Orthorhombic Nb4CN3 from first principles

This crystal was derived from W4CN3 (Imm2; itself made from WN by substitution) by replacing W by Nb.

Structure relaxed by PBEsol in the program VASP. Relaxed separately: the machine-learned potential PET-OMat-S.

Computing times, on virtual CPUs of a shared server
Method | k-points | One run
PBEsol (VASP) | 13×13×13 | 2.7 min on 6 CPUs
PET-OMat-S | n/a | under 1 s on 1 CPU
One run is the wall time to compute the 8-atom cell from scratch, at fixed geometry with those k-points, plus any analysis of its bands, orbitals and charges, which differs between methods.

The density of states is a broadened average over interpolated bands, and can be 20% or more from the value at the Fermi level itself. The formation energy's elemental references include diamond-cubic C.

The crystal is orthorhombic (Imm2). Its primitive cell in fractional coordinates:
a, b, c = 2.957, 5.118, 6.414 Å; α, β, γ = 66.49°, 103.33°, 90°
C 0 0.6671 0
N 0.5 0.1662 0
N 0.75 0.9167 0.5001
N 0.25 0.4168 0.4999
Nb 0.6246 0.3757 0.2491
Nb 0.1247 0.875 0.2494
Nb 0.3754 0.6248 0.7509
Nb 0.8753 0.1244 0.7506

Property | PBEsol | PET-OMat-S
Formation energy (eV/atom) | −1.121 | −0.955
Volume per atom (Å³) | 10.77 | 11.26
Bulk modulus (GPa) | n/a | 299
Density of states at E_F (states/eV per atom) | 0.38 | n/a

It has no band gap in PBEsol, and the states at the Fermi level are mainly Nb d. Local-orbital LDA in the program SIESTA disagrees on the formation energy, giving −1.438 eV/atom.

At 0 K, PET-OMat-S finds no imaginary vibration in a supercell of 32 atoms.